Relaxed structures: GaAlNP

In GaAlNP, every Al atom was replaced by B or Sb. Each began in the structure of GaAlNP, and the atoms and the lattice relaxed within its symmetry.

GaAlNP (P3m1), relaxed in HISS (our DFT code):
{"group": "P3m1", "cell": {"a": 3.481, "c": 11.396}, "sites": [["Al", "1a", 0, 0, 0.0009], ["Al", "1b", "1/3", "2/3", 0.7924], ["Ga", "1a", 0, 0, 0.5016], ["Ga", "1b", "1/3", "2/3", 0.2118], ["N", "1a", 0, 0, 0.1639], ["N", "1b", "1/3", "2/3", 0.957], ["P", "1a", 0, 0, 0.705], ["P", "1b", "1/3", "2/3", 0.4174]]}

GaBNP (P3m1), unstable to distortion according to a learned potential, relaxed in r2SCAN (our DFT code):
{"group": "P3m1", "cell": {"a": 3.22, "c": 10.789}, "sites": [["B", "1a", 0, 0, 0.9988], ["B", "1b", "1/3", "2/3", 0.801], ["Ga", "1a", 0, 0, 0.5218], ["Ga", "1b", "1/3", "2/3", 0.1969], ["N", "1a", 0, 0, 0.1368], ["N", "1b", "1/3", "2/3", 0.9473], ["P", "1a", 0, 0, 0.7357], ["P", "1b", "1/3", "2/3", 0.4117]]}

GaBNP (P3m1), unstable to distortion according to a learned potential, relaxed in PBEsol (our DFT code):
{"group": "P3m1", "cell": {"a": 3.139, "c": 11.004}, "sites": [["B", "1a", 0, 0, 0.9963], ["B", "1b", "1/3", "2/3", 0.8038], ["Ga", "1a", 0, 0, 0.5288], ["Ga", "1b", "1/3", "2/3", 0.1962], ["N", "1a", 0, 0, 0.1325], ["N", "1b", "1/3", "2/3", 0.947], ["P", "1a", 0, 0, 0.7386], ["P", "1b", "1/3", "2/3", 0.4068]]}

GaBNP (P3m1), unstable to distortion according to a learned potential, relaxed in r2SCAN-L (VASP):
{"group": "P3m1", "cell": {"a": 3.227, "c": 10.801}, "sites": [["B", "1a", 0, 0, 0.9984], ["B", "1b", "1/3", "2/3", 0.8006], ["Ga", "1a", 0, 0, 0.5221], ["Ga", "1b", "1/3", "2/3", 0.1976], ["N", "1a", 0, 0, 0.1365], ["N", "1b", "1/3", "2/3", 0.9469], ["P", "1a", 0, 0, 0.7359], ["P", "1b", "1/3", "2/3", 0.412]]}

GaBNP (P3m1), unstable to distortion according to a learned potential, relaxed in HSE06 (our DFT code):
{"group": "P3m1", "cell": {"a": 3.208, "c": 10.799}, "sites": [["B", "1a", 0, 0, 0.9981], ["B", "1b", "1/3", "2/3", 0.8021], ["Ga", "1a", 0, 0, 0.5223], ["Ga", "1b", "1/3", "2/3", 0.1959], ["N", "1a", 0, 0, 0.136], ["N", "1b", "1/3", "2/3", 0.9477], ["P", "1a", 0, 0, 0.7368], ["P", "1b", "1/3", "2/3", 0.411]]}

GaSbNP (P3m1), relaxed in r2SCAN (our DFT code):
{"group": "P3m1", "cell": {"a": 3.708, "c": 12.789}, "sites": [["Ga", "1a", 0, 0, 0.4627], ["Ga", "1b", "1/3", "2/3", 0.2076], ["N", "1a", 0, 0, 0.1863], ["N", "1b", "1/3", "2/3", 0.0498], ["P", "1a", 0, 0, 0.6542], ["P", "1b", "1/3", "2/3", 0.4018], ["Sb", "1a", 0, 0, 0.0204], ["Sb", "1b", "1/3", "2/3", 0.7673]]}

GaSbNP (P3m1), relaxed in PBEsol (our DFT code):
{"group": "P3m1", "cell": {"a": 3.693, "c": 12.636}, "sites": [["Ga", "1a", 0, 0, 0.4651], ["Ga", "1b", "1/3", "2/3", 0.2068], ["N", "1a", 0, 0, 0.1846], ["N", "1b", "1/3", "2/3", 0.0463], ["P", "1a", 0, 0, 0.6568], ["P", "1b", "1/3", "2/3", 0.4019], ["Sb", "1a", 0, 0, 0.016], ["Sb", "1b", "1/3", "2/3", 0.7725]]}

GaSbNP (P3m1), relaxed in r2SCAN-L (VASP):
{"group": "P3m1", "cell": {"a": 3.716, "c": 12.831}, "sites": [["Ga", "1a", 0, 0, 0.4625], ["Ga", "1b", "1/3", "2/3", 0.2083], ["N", "1a", 0, 0, 0.1866], ["N", "1b", "1/3", "2/3", 0.0505], ["P", "1a", 0, 0, 0.6536], ["P", "1b", "1/3", "2/3", 0.4017], ["Sb", "1a", 0, 0, 0.0201], ["Sb", "1b", "1/3", "2/3", 0.7667]]}

GaSbNP (P3m1), relaxed in HISS (our DFT code):
{"group": "P3m1", "cell": {"a": 3.674, "c": 12.661}, "sites": [["Ga", "1a", 0, 0, 0.4633], ["Ga", "1b", "1/3", "2/3", 0.2053], ["N", "1a", 0, 0, 0.185], ["N", "1b", "1/3", "2/3", 0.0471], ["P", "1a", 0, 0, 0.6573], ["P", "1b", "1/3", "2/3", 0.4024], ["Sb", "1a", 0, 0, 0.0197], ["Sb", "1b", "1/3", "2/3", 0.77]]}

GaSbNP (P3m1), relaxed in HSE06 (our DFT code):
{"group": "P3m1", "cell": {"a": 3.699, "c": 12.728}, "sites": [["Ga", "1a", 0, 0, 0.4638], ["Ga", "1b", "1/3", "2/3", 0.2052], ["N", "1a", 0, 0, 0.1847], ["N", "1b", "1/3", "2/3", 0.0466], ["P", "1a", 0, 0, 0.6577], ["P", "1b", "1/3", "2/3", 0.4022], ["Sb", "1a", 0, 0, 0.0189], ["Sb", "1b", "1/3", "2/3", 0.7709]]}

GaSbNP (P3m1), relaxed in LDA (CP2K):
{"group": "P3m1", "cell": {"a": 3.684, "c": 12.599}, "sites": [["Ga", "1a", 0, 0, 0.4644], ["Ga", "1b", "1/3", "2/3", 0.2078], ["N", "1a", 0, 0, 0.1858], ["N", "1b", "1/3", "2/3", 0.0483], ["P", "1a", 0, 0, 0.6556], ["P", "1b", "1/3", "2/3", 0.4022], ["Sb", "1a", 0, 0, 0.0152], ["Sb", "1b", "1/3", "2/3", 0.7707]]}

GaSbNP (P3m1), held on the lattice of GaAlNP, relaxed in r2SCAN (our DFT code):
{"group": "P3m1", "cell": {"a": 3.502, "c": 11.455}, "sites": [["Ga", "1a", 0, 0, 0.4686], ["Ga", "1b", "1/3", "2/3", 0.2084], ["N", "1a", 0, 0, 0.1846], ["N", "1b", "1/3", "2/3", 0.0376], ["P", "1a", 0, 0, 0.6604], ["P", "1b", "1/3", "2/3", 0.4038], ["Sb", "1a", 0, 0, 0.0025], ["Sb", "1b", "1/3", "2/3", 0.7841]]}

GaSbNP (P3m1), held on the lattice of GaAlNP, relaxed in PBEsol (our DFT code):
{"group": "P3m1", "cell": {"a": 3.493, "c": 11.468}, "sites": [["Ga", "1a", 0, 0, 0.4701], ["Ga", "1b", "1/3", "2/3", 0.2077], ["N", "1a", 0, 0, 0.1842], ["N", "1b", "1/3", "2/3", 0.0372], ["P", "1a", 0, 0, 0.6612], ["P", "1b", "1/3", "2/3", 0.403], ["Sb", "1a", 0, 0, 0.0004], ["Sb", "1b", "1/3", "2/3", 0.7862]]}

GaSbNP (P3m1), held on the lattice of GaAlNP, relaxed in r2SCAN-L (VASP):
{"group": "P3m1", "cell": {"a": 3.5, "c": 11.473}, "sites": [["Ga", "1a", 0, 0, 0.4687], ["Ga", "1b", "1/3", "2/3", 0.2088], ["N", "1a", 0, 0, 0.1847], ["N", "1b", "1/3", "2/3", 0.038], ["P", "1a", 0, 0, 0.6603], ["P", "1b", "1/3", "2/3", 0.4038], ["Sb", "1a", 0, 0, 0.0016], ["Sb", "1b", "1/3", "2/3", 0.7842]]}

GaSbNP (P3m1), held on the lattice of GaAlNP, relaxed in HSE06 (our DFT code):
{"group": "P3m1", "cell": {"a": 3.5, "c": 11.46}, "sites": [["Ga", "1a", 0, 0, 0.4691], ["Ga", "1b", "1/3", "2/3", 0.2073], ["N", "1a", 0, 0, 0.1839], ["N", "1b", "1/3", "2/3", 0.0359], ["P", "1a", 0, 0, 0.6618], ["P", "1b", "1/3", "2/3", 0.4037], ["Sb", "1a", 0, 0, 0.0034], ["Sb", "1b", "1/3", "2/3", 0.7849]]}
